Crystal record: In2Ga4Te5Se (Cm)

The starting structure is that of GaTe (C2/m), with 1/6 of the Te replaced by Se and 1/3 of the Ga replaced by In in one ordered arrangement.

HSE06+D3: hybrid DFT (VASP), gave the structure
r2SCAN+D3(BJ): meta-GGA DFT (VASP), relaxed for itself
PET-MAD-S 1.6+D3(BJ): machine-learned potential, relaxed for itself

Computing times, on virtual CPUs of a shared AMD EPYC server
Method | k-points | One run
HSE06+D3 (VASP) | 3×3×2 | 13 min on 16 CPUs
r2SCAN+D3(BJ) (VASP) | 6×6×3 | 3.7 min on 6 CPUs
r2SCAN (VASP) | 6×6×3 | 8.3 min on 2 CPUs
OFR2 (VASP) | 6×6×3 | 7.9 min on 2 CPUs
r2SCAN0 (VASP) | 4×4×2 | 11 min on 16 CPUs
PET-MAD-S 1.6+D3(BJ) | n/a | under 1 s on 1 CPU
One run is the wall time to compute the 12-atom cell from scratch, at fixed geometry with those k-points, plus any analysis of its bands, orbitals and charges, which differs between methods. Semilocal runs correct the energies, forces and stresses of HSE06+D3 (VASP) for a coarse k-mesh, and a single run's time leaves them out.

Spin-orbit coupling is left out of the properties listed below, though the crystal holds Te. HSE06+D3 (VASP): In tests on layered crystals, this functional mostly had a layer's own lattice within 1%, but put the layers 2 to 3% too far apart. The HSE06+D3 k-mesh is coarse, which can put its gap about 0.1 eV off.

Method | Band gap (eV) | Formation energy (eV/atom) | Volume per atom (Å³) | Bulk modulus (GPa)
HSE06+D3 | 1.56 | n/a | 31.67 | n/a
r2SCAN+D3(BJ) | 1.16 | −0.455 | 31.27 | n/a
PET-MAD-S 1.6+D3(BJ) | n/a | −0.472 | 31.07 | 25

In HSE06+D3 the gap is direct. r2SCAN0 typically makes a semiconductor's gap 0.7 eV too wide. The hybrid r2SCAN0 in the program VASP disagrees on the band gap, giving 2.35 eV. Rev-vdW-DF2 in the program VASP disagrees on the band gap, giving 0.53 eV.

At 0 K, PET-MAD-S 1.6+D3(BJ) finds no imaginary vibration in a supercell of 48 atoms.

data_In2Ga4Te5Se
_symmetry_space_group_name_H-M 'Cm'
_symmetry_Int_Tables_number 8
_cell_length_a 17.87
_cell_length_b 4.111
_cell_length_c 10.672
_cell_angle_alpha 90
_cell_angle_beta 104.21
_cell_angle_gamma 90
loop_
_atom_site_label
_atom_site_fract_x
_atom_site_fract_y
_atom_site_fract_z
Ga1 0.1346 0 0.4244
Ga2 0.8589 0 0.5762
Ga3 0.7574 0 0.6947
Ga4 0.4312 0 0.9061
Se1 0.845 0 0.3423
In1 0.2476 0 0.3103
In2 0.5638 0 0.0789
Te1 0.1664 0 0.0473
Te2 0.8415 0 0.9384
Te3 0.1599 0 0.6791
Te4 0.5406 0 0.3365
Te5 0.453 0 0.666